In8P3Sb5 (P3m1)

In8P3Sb5 was derived from Ga8As3Sb5 (P3m1; itself made from GaSb by substitution) by replacing As by P, then replacing Ga by In.

How was it computed?
We optimised the atoms and lattice with plane-wave r2SCAN in VASP, keeping the symmetry. For comparison we relaxed it with PBEsol (VASP), the machine-learned potential PET-OMAD-S and BEEF-vdW (VASP).

Computing times, on virtual CPUs of a shared Intel Xeon server
Method | k-points | One run
r2SCAN (VASP) | 7×7×1 | 4.4 min on 4 CPUs
PBEsol (VASP) | 7×7×1 | 3.3 min on 2 CPUs
BEEF-vdW (VASP) | 7×7×1 | 3.8 min on 4 CPUs
revTPSS (VASP) | 7×7×1 | 15 min on 4 CPUs
HSE12s (VASP) | 4×4×1 | 8.6 min on 16 CPUs
HSE06 (VASP) | 4×4×1 | 22 min on 16 CPUs
PET-OMAD-S | n/a | under 1 s on 1 CPU
One run is the wall time to compute the 16-atom cell from scratch, at fixed geometry with those k-points, plus any analysis of its bands, orbitals and charges, which differs between methods. Semilocal runs correct the energies, forces and stresses of HSE06 (VASP) for a coarse k-mesh, and a single run's time leaves them out.

The formation energy's elemental references include orthorhombic P. BEEF-vdW is a GGA with nonlocal correlation for dispersion forces, fitted with surface chemistry in mind.

Where are the atoms?
The crystal is trigonal (P3m1). Its primitive cell in POSCAR format:
In8P3Sb5
1.0
2.2274 3.8579 0
2.2274 -3.8579 0
0 0 -29.3646
In P Sb
8 3 5
Direct
0.6667 0.3333 0.116
0.3333 0.6667 0.0039
0.6667 0.3333 0.361
0.3333 0.6667 0.2489
0.6667 0.3333 0.6268
0.3333 0.6667 0.4942
0.6667 0.3333 0.8919
0.3333 0.6667 0.7594
0.3333 0.6667 0.0917
0.3333 0.6667 0.3366
0.6667 0.3333 0.9791
0.6667 0.3333 0.2129
0.6667 0.3333 0.4583
0.6667 0.3333 0.723
0.3333 0.6667 0.5906
0.3333 0.6667 0.8553

What is known of its stability?
At 0 K, PET-OMAD-S finds no imaginary vibration in a supercell of 64 atoms.

What does the calculation predict?
Formation energy (eV/atom): r2SCAN gives −0.227, PBEsol gives −0.063, PET-OMAD-S gives −0.072, BEEF-vdW gives −0.085
Volume per atom (Å³): r2SCAN gives 31.54, PBEsol gives 31.02, PET-OMAD-S gives 30.95, BEEF-vdW gives 33.25
Bulk modulus (GPa): PET-OMAD-S gives 47

It has no band gap in r2SCAN.